Crystal record: ZrTa3V2Ge6 (P3m1)

This crystal was modelled from ZrTa3V2C6 (P3m1; itself made from TaC by substitution) by replacing C by Ge.

We optimised the atoms and lattice with plane-wave PBE in VASP, keeping the symmetry. We then ran r2SCAN (VASP) on the result. For comparison we relaxed it with the machine-learned potential PET-OMat-S.

Computing times, on virtual CPUs of a shared server
Method | k-points | One run
PBE (VASP) | 11×11×2 | 4.4 min on 16 CPUs
r2SCAN (VASP) | 11×11×2 | 12 min on 12 CPUs
PET-OMat-S | n/a | under 1 s on 1 CPU
One run is the wall time to compute the 12-atom cell from scratch, at fixed geometry with those k-points, plus any analysis of its bands, orbitals and charges, which differs between methods.

A machine-learned potential finds that this structure, once disturbed, distorts and gains at least 174 meV per atom. The density of states is a broadened average over interpolated bands, and can be 20% or more from the value at the Fermi level itself. The spins were started parallel, and another order may lie lower.

Trigonal, P3m1 (No. 156), with a = 3.753 Å, c = 17.487 Å
Ge 1c (2/3, 1/3, 0.0735), 1a (0, 0, 0.2455), 1b (1/3, 2/3, 0.4170), 1c (2/3, 1/3, 0.6065), 1a (0, 0, 0.7547), 1b (1/3, 2/3, 0.9018)
V 1b (1/3, 2/3, 0.6816), 1c (2/3, 1/3, 0.8296)
Zr 1a (0, 0, 0.5129)
Ta 1a (0, 0, 0.9851), 1b (1/3, 2/3, 0.1623), 1c (2/3, 1/3, 0.3295)

At 0 K, PET-OMat-S finds it unstable, with imaginary vibration in a supercell of 48 atoms (down to 66i cm⁻¹).

Property | PBE | PET-OMat-S | r2SCAN
Formation energy (eV/atom) | −0.041 | −0.049 | n/a
Spin moment per atom (μB) | 0.13 | n/a | 0.22
Volume per atom (Å³) | 17.77 | 17.74 | n/a
Bulk modulus (GPa) | n/a | 135 | n/a
Density of states within 0.4 eV of E_F (states/eV per atom) | 0.75 | n/a | 0.63

It has no band gap in PBE, and the states at the Fermi level are mainly V d and Ta d.